Relaxed structures: PdSb

In PdSb, one Sb atom in 16 was replaced by Cd or Bi. All runs used one cell of 32 atoms, in which the atoms and the lattice relaxed.

Cd substituting for Sb in PdSb (P63/mmc), 1 in 16, relaxed in PBEsol (VASP):
{"group": "P-6m2", "cell": {"a": 8.143, "c": 11.167}, "sites": [["Cd", "1a", 0, 0, 0], ["Pd", "2h", "1/3", "2/3", 0.124], ["Pd", "2h", "1/3", "2/3", 0.3727], ["Pd", "6n", 0.3292, 0.1646, 0.3753], ["Pd", "6n", 0.3421, 0.1711, 0.1261], ["Sb", "1b", 0, 0, 0.5], ["Sb", "2i", "2/3", "1/3", 0.2572], ["Sb", "3j", 0.5007, 0.0014, 0], ["Sb", "3k", 0.0028, 0.5014, 0.5], ["Sb", "6n", 0.1653, 0.3307, 0.2457]]}

Bi substituting for Sb in PdSb (P63/mmc), 1 in 16, relaxed in PBEsol (VASP):
{"group": "P-6m2", "cell": {"a": 8.19, "c": 11.162}, "sites": [["Bi", "1a", 0, 0, 0], ["Pd", "2h", "1/3", "2/3", 0.1242], ["Pd", "2h", "1/3", "2/3", 0.3737], ["Pd", "6n", 0.3291, 0.1645, 0.3761], ["Pd", "6n", 0.3461, 0.173, 0.1272], ["Sb", "1b", 0, 0, 0.5], ["Sb", "2i", "2/3", "1/3", 0.2592], ["Sb", "3j", 0.5005, 0.001, 0], ["Sb", "3k", 0.0023, 0.5012, 0.5], ["Sb", "6n", 0.1664, 0.3329, 0.2482]]}
